Relaxed structures: In6AlP7

One point defect at a time was put into In6AlP7: P vacancy (site 5 of 7); F interstitial. The perfect cell has 42 atoms. Its lattice was held, and the atoms relaxed.

In6AlP7 (R3m), relaxed in r2SCAN+D3(BJ):
{"group": "R3m", "cell": {"a": 4.114, "c": 70.621}, "sites": [["Al", "3a", 0, 0, 0.4285], ["In", "3a", 0, 0, 0.0011], ["In", "3a", 0, 0, 0.1408], ["In", "3a", 0, 0, 0.2861], ["In", "3a", 0, 0, 0.571], ["In", "3a", 0, 0, 0.7161], ["In", "3a", 0, 0, 0.856], ["P", "3a", 0, 0, 0.1046], ["P", "3a", 0, 0, 0.2501], ["P", "3a", 0, 0, 0.3952], ["P", "3a", 0, 0, 0.535], ["P", "3a", 0, 0, 0.6802], ["P", "3a", 0, 0, 0.82], ["P", "3a", 0, 0, 0.9651]]}

A neutral P vacancy (site 5 of 7) in In6AlP7 (R3m), 42-atom cell, spin-polarized, relaxed in r2SCAN:
41
Lattice="0 7.1573 0 6.1984 -3.5786 0 -2.0661 -1.1929 -23.643" pbc="T T T"
In 2.115 -1.161 -23.539
In -1.996 -1.143 -23.531
In 0.067 2.411 -23.54
P 4.192 0.041 -22.657
P 0.078 0.044 -22.591
P 2.127 3.611 -22.626
In 4.219 0.113 -20.111
In 2.127 3.631 -20.059
In 0.189 0.096 -20.012
P 4.237 -2.32 -19.249
P 0.08 4.855 -19.156
P 2.235 1.3 -19.019
Al 4.222 -1.747 -17.02
Al 0.195 4.761 -16.792
Al 2.149 1.237 -16.591
P 2.141 -1.154 -16.133
P 0.095 2.449 -16.13
In 3.894 2.12 -14.312
In 1.964 -1.328 -13.543
In -0.115 2.271 -13.546
P -0.264 -0.213 -12.99
P 2.056 3.392 -12.857
P 4.019 -0.031 -12.828
In -0.137 -0.112 -10.393
In 4.053 -0.033 -10.275
In 2.024 3.478 -10.302
P 4.066 -2.443 -9.406
P 1.94 1.093 -9.418
P -0.048 4.696 -9.405
In 2.016 1.144 -6.852
In 4.106 -2.428 -6.844
In -0.027 4.738 -6.843
P 2.042 -1.233 -5.928
P 4.096 2.343 -5.943
P -0.03 2.354 -5.93
In 2.081 -1.196 -3.367
In 0.014 2.384 -3.369
In 4.147 2.383 -3.374
P 0.021 0.004 -2.455
P 4.15 0.001 -2.458
P 2.085 3.577 -2.459

A neutral P vacancy (site 5 of 7) in In6AlP7 (R3m), 42-atom cell, spin-polarized, relaxed in PBEsol:
41
Lattice="0 7.1272 0 6.1723 -3.5636 0 -2.0574 -1.1879 -23.5263" pbc="T T T"
In 4.116 -4.696 -23.401
In 2.051 -1.156 -23.419
In 0.014 2.404 -23.421
P 0.015 0.041 -22.484
P 4.12 0.043 -22.543
P 2.047 3.607 -22.483
In 4.118 0.117 -20.006
In 0.074 0.078 -19.918
In 1.988 3.642 -19.917
P 4.117 -2.308 -19.155
P 2.114 1.289 -18.966
P -0.052 4.853 -18.964
Al 4.119 -1.733 -16.923
Al 2.055 1.229 -16.569
Al 0.008 4.794 -16.567
P 2.031 -1.126 -16.042
P 0.034 2.437 -16.042
In 4.121 2.085 -14.326
In 2.068 -1.332 -13.471
In 0.001 2.231 -13.472
P -0.143 -0.229 -12.878
P 2.212 3.334 -12.88
P 4.12 -0.028 -12.789
In -0.048 -0.111 -10.311
In 2.118 3.452 -10.313
In 4.121 -0.027 -10.241
P 4.12 -2.427 -9.371
P 2.02 1.095 -9.378
P 0.051 4.658 -9.38
In 4.118 -2.415 -6.816
In 2.05 1.144 -6.822
In 0.019 4.709 -6.824
P 2.064 -1.223 -5.9
P 0.002 2.34 -5.905
P 4.121 2.331 -5.925
In 0.004 2.374 -3.353
In 4.123 2.374 -3.363
In 2.058 -1.188 -3.346
P 0.002 0.007 -2.436
P 4.119 0.002 -2.446
P 2.065 3.561 -2.449

A neutral P vacancy (site 5 of 7) in In6AlP7 (R3m), 42-atom cell, spin-polarized, relaxed in r2SCAN+D3(BJ):
41
Lattice="0 7.1252 0 6.1706 -3.5626 0 -2.0569 -1.1875 -23.5402" pbc="T T T"
In 2.092 -1.157 -23.435
In -2.003 -1.137 -23.422
In 0.054 2.4 -23.437
P 4.16 0.039 -22.553
P 0.063 0.042 -22.489
P 2.099 3.596 -22.514
In 4.18 0.11 -20.018
In 2.082 3.62 -19.956
In 0.162 0.09 -19.922
P 4.192 -2.316 -19.159
P 0.044 4.838 -19.039
P 2.199 1.292 -18.94
Al 4.181 -1.756 -16.933
Al 0.142 4.757 -16.673
Al 2.12 1.233 -16.529
P 2.108 -1.146 -16.058
P 0.076 2.437 -16.056
In 3.945 2.104 -14.308
In 1.985 -1.323 -13.477
In -0.082 2.256 -13.479
P -0.237 -0.217 -12.93
P 4.033 -0.019 -12.785
P 2.101 3.363 -12.828
In -0.119 -0.11 -10.348
In 2.04 3.461 -10.278
In 4.055 -0.025 -10.24
P 4.064 -2.426 -9.372
P 1.949 1.09 -9.381
P -0.023 4.673 -9.371
In 4.094 -2.414 -6.82
In 2.016 1.141 -6.827
In -0.017 4.716 -6.82
P 2.039 -1.225 -5.902
P -0.024 2.344 -5.905
P 4.086 2.333 -5.921
In 2.068 -1.189 -3.352
In 0.011 2.373 -3.355
In 4.127 2.373 -3.363
P 0.015 0.004 -2.439
P 4.127 0.001 -2.446
P 2.073 3.561 -2.447

A neutral F interstitial in In6AlP7 (R3m), 42-atom cell, relaxed in r2SCAN:
43
Lattice="0 7.1573 0 6.1984 -3.5786 0 -2.0661 -1.1929 -23.643" pbc="T T T"
In 2.024 -1.217 -23.495
In -0.047 2.353 -23.495
In 4.08 2.361 -23.495
P -0.047 -0.038 -22.624
P 4.094 -0.022 -22.625
P 2.01 3.557 -22.624
In 4.131 -0.001 -20.05
In -0.047 -0.081 -20.05
In 1.972 3.578 -20.05
P 4.085 -2.413 -19.267
P 2.019 1.166 -19.267
P -0.047 4.744 -19.045
Al 4.084 -2.414 -16.894
Al 2.018 1.165 -16.894
Al -0.048 4.744 -16.531
P 2.123 -1.16 -16.247
P -0.048 2.237 -16.247
P 3.979 2.419 -16.247
F -0.048 4.744 -14.753
In 1.989 -1.237 -13.667
In 4.112 2.341 -13.667
In -0.048 2.39 -13.667
P -0.048 -0.001 -12.727
P 4.06 -0.041 -12.727
P 2.041 3.537 -12.727
In -0.049 -0.022 -10.195
In 4.078 -0.031 -10.195
In 2.022 3.547 -10.195
P 4.083 -2.414 -9.286
P 2.017 1.164 -9.286
P -0.049 4.743 -9.3
In 4.083 -2.413 -6.739
In 2.018 1.164 -6.739
In -0.047 4.744 -6.749
P 2.016 -1.222 -5.85
P -0.048 2.36 -5.856
P 4.086 2.357 -5.856
In 2.017 -1.221 -3.291
In -0.048 2.359 -3.3
In 4.085 2.358 -3.3
P -0.05 -0.025 -2.418
P 4.087 -0.026 -2.418
P 2.019 3.548 -2.418

A neutral F interstitial in In6AlP7 (R3m), 42-atom cell, relaxed in PBEsol:
43
Lattice="0 7.1272 0 6.1723 -3.5636 0 -2.0574 -1.1879 -23.5263" pbc="T T T"
In 2.015 -1.212 -23.38
In -0.047 2.343 -23.38
In 4.063 2.352 -23.38
P -0.047 -0.037 -22.513
P 4.077 -0.022 -22.513
P 2.002 3.542 -22.513
In -0.048 -0.082 -19.952
In 4.115 0 -19.953
In 1.962 3.564 -19.952
P 4.067 -2.403 -19.177
P 2.01 1.16 -19.177
P -0.048 4.724 -18.948
Al 4.066 -2.404 -16.806
Al 2.009 1.16 -16.806
Al -0.049 4.723 -16.452
P 2.109 -1.158 -16.167
P -0.048 2.233 -16.167
P 3.967 2.405 -16.167
F -0.049 4.723 -14.667
In 1.99 -1.227 -13.596
In 4.085 2.337 -13.596
In -0.049 2.369 -13.596
P -0.048 -0.007 -12.665
P 4.048 -0.038 -12.665
P 2.027 3.525 -12.665
In -0.049 -0.022 -10.144
In 4.062 -0.031 -10.144
In 2.014 3.533 -10.144
P -0.048 4.724 -9.254
P 4.066 -2.403 -9.241
P 2.009 1.16 -9.241
In 4.066 -2.403 -6.706
In 2.01 1.159 -6.706
In -0.046 4.725 -6.716
P 2.008 -1.216 -5.821
P 4.069 2.347 -5.828
P -0.047 2.35 -5.828
In 2.009 -1.216 -3.275
In -0.047 2.35 -3.284
In 4.069 2.348 -3.284
P -0.05 -0.025 -2.406
P 4.07 -0.026 -2.406
P 2.011 3.533 -2.406

A neutral F interstitial in In6AlP7 (R3m), 42-atom cell, relaxed in r2SCAN+D3(BJ):
43
Lattice="0 7.1252 0 6.1706 -3.5626 0 -2.0569 -1.1875 -23.5402" pbc="T T T"
In 2.015 -1.212 -23.393
In -0.047 2.342 -23.393
In 4.061 2.351 -23.393
P -0.047 -0.038 -22.524
P 4.076 -0.022 -22.525
P 2.001 3.541 -22.524
In -0.047 -0.082 -19.962
In 4.113 0 -19.963
In 1.962 3.563 -19.962
P 4.067 -2.402 -19.184
P 2.01 1.16 -19.184
P -0.047 4.723 -18.959
Al 4.066 -2.403 -16.82
Al 2.009 1.16 -16.82
Al -0.048 4.722 -16.461
P 2.113 -1.155 -16.179
P -0.048 2.228 -16.179
P 3.962 2.407 -16.179
F -0.048 4.722 -14.683
In 1.982 -1.231 -13.61
In 4.092 2.332 -13.61
In -0.048 2.378 -13.61
P -0.048 -0.001 -12.672
P 4.042 -0.041 -12.672
P 2.032 3.521 -12.672
In -0.049 -0.022 -10.151
In 4.06 -0.031 -10.151
In 2.013 3.531 -10.151
P -0.048 4.722 -9.26
P 4.065 -2.403 -9.245
P 2.008 1.159 -9.245
In 4.064 -2.402 -6.709
In 2.009 1.158 -6.709
In -0.047 4.723 -6.721
P 2.007 -1.216 -5.823
P -0.048 2.349 -5.83
P 4.068 2.346 -5.83
In 2.008 -1.216 -3.276
In -0.048 2.349 -3.285
In 4.067 2.347 -3.285
P -0.05 -0.025 -2.406
P 4.068 -0.026 -2.406
P 2.01 3.532 -2.406
